Relaxed structures: Sc3AlN4

In Sc3AlN4, one N atom in 16 (next to 1 Al and 5 Sc) was replaced by C, S or Ge. All runs used one cell of 32 atoms, in which the atoms and the lattice relaxed.

C substituting for N (next to 1 Al and 5 Sc) in Sc3AlN4 (Cmmm), 1 in 16, relaxed in r2SCAN (VASP):
{"group": "Fmm2", "cell": {"a": 6.249, "b": 12.476, "c": 17.735}, "sites": [["Al", "4a", 0, 0, 0.2495], ["Al", "4a", 0, 0, 0.7505], ["Al", "8c", 0, 0.2499, 0.001], ["C", "4a", 0, 0, 0.8726], ["N", "4a", 0, 0, 0.1274], ["N", "4a", 0, 0, 0.3726], ["N", "4a", 0, 0, 0.6273], ["N", "8c", 0, 0.25, 0.8771], ["N", "8c", 0, 0.25, 0.1229], ["N", "16e", 0.2477, 0.119, 0.2493], ["N", "16e", 0.2486, 0.1328, 0.5005], ["Sc", "4a", 0, 0, 0.0002], ["Sc", "4a", 0, 0, 0.5001], ["Sc", "8c", 0, 0.2495, 0.7493], ["Sc", "16e", 0.2478, 0.1261, 0.3751], ["Sc", "16e", 0.2499, 0.1249, 0.125]]}

S substituting for N (next to 1 Al and 5 Sc) in Sc3AlN4 (Cmmm), 1 in 16, relaxed in r2SCAN (VASP):
{"group": "Fmm2", "cell": {"a": 6.316, "b": 12.598, "c": 17.829}, "sites": [["Al", "4a", 0, 0, 0.2489], ["Al", "4a", 0, 0, 0.737], ["Al", "8c", 0, 0.2481, 0.0045], ["N", "4a", 0, 0, 0.1282], ["N", "4a", 0, 0, 0.3735], ["N", "4a", 0, 0, 0.6269], ["N", "8c", 0, 0.2476, 0.8771], ["N", "8c", 0, 0.2498, 0.6217], ["N", "16e", 0.248, 0.1188, 0.2487], ["N", "16e", 0.2497, 0.1326, 0.0009], ["S", "4a", 0, 0, 0.869], ["Sc", "4a", 0, 0, 0.0081], ["Sc", "4a", 0, 0, 0.5007], ["Sc", "8c", 0, 0.2475, 0.748], ["Sc", "16e", 0.2331, 0.1325, 0.3763], ["Sc", "16e", 0.2494, 0.126, 0.1252]]}

Ge substituting for N (next to 1 Al and 5 Sc) in Sc3AlN4 (Cmmm), 1 in 16, relaxed in r2SCAN (VASP):
{"group": "Fmm2", "cell": {"a": 6.356, "b": 12.643, "c": 17.957}, "sites": [["Al", "4a", 0, 0, 0.2473], ["Al", "4a", 0, 0, 0.7356], ["Al", "8c", 0, 0.2491, 0.0067], ["Ge", "4a", 0, 0, 0.8661], ["N", "4a", 0, 0, 0.1275], ["N", "4a", 0, 0, 0.3748], ["N", "4a", 0, 0, 0.6271], ["N", "8c", 0, 0.2468, 0.8763], ["N", "8c", 0, 0.2495, 0.6215], ["N", "16e", 0.2415, 0.1216, 0.2466], ["N", "16e", 0.2471, 0.1336, 0.502], ["Sc", "4a", 0, 0, 0.0074], ["Sc", "4a", 0, 0, 0.5009], ["Sc", "8c", 0, 0.2471, 0.7482], ["Sc", "16e", 0.2301, 0.1336, 0.3776], ["Sc", "16e", 0.2483, 0.1263, 0.1257]]}

Ge substituting for N (next to 1 Al and 5 Sc) in Sc3AlN4 (Cmmm), 1 in 16, relaxed in PBEsol (Quantum ESPRESSO):
{"group": "Fmm2", "cell": {"a": 6.307, "b": 12.54, "c": 17.82}, "sites": [["Al", "4a", 0, 0, 0.2486], ["Al", "4a", 0, 0, 0.7344], ["Al", "8c", 0, 0.2484, 0.0059], ["Ge", "4a", 0, 0, 0.8658], ["N", "4a", 0, 0, 0.127], ["N", "4a", 0, 0, 0.3747], ["N", "4a", 0, 0, 0.6255], ["N", "8c", 0, 0.2466, 0.8764], ["N", "8c", 0, 0.2496, 0.6222], ["N", "16e", 0.2433, 0.1218, 0.2469], ["N", "16e", 0.2479, 0.1328, 0.5018], ["Sc", "4a", 0, 0, 0.0079], ["Sc", "4a", 0, 0, 0.5011], ["Sc", "8c", 0, 0.2468, 0.7484], ["Sc", "16e", 0.2295, 0.1339, 0.3779], ["Sc", "16e", 0.2482, 0.1264, 0.1257]]}
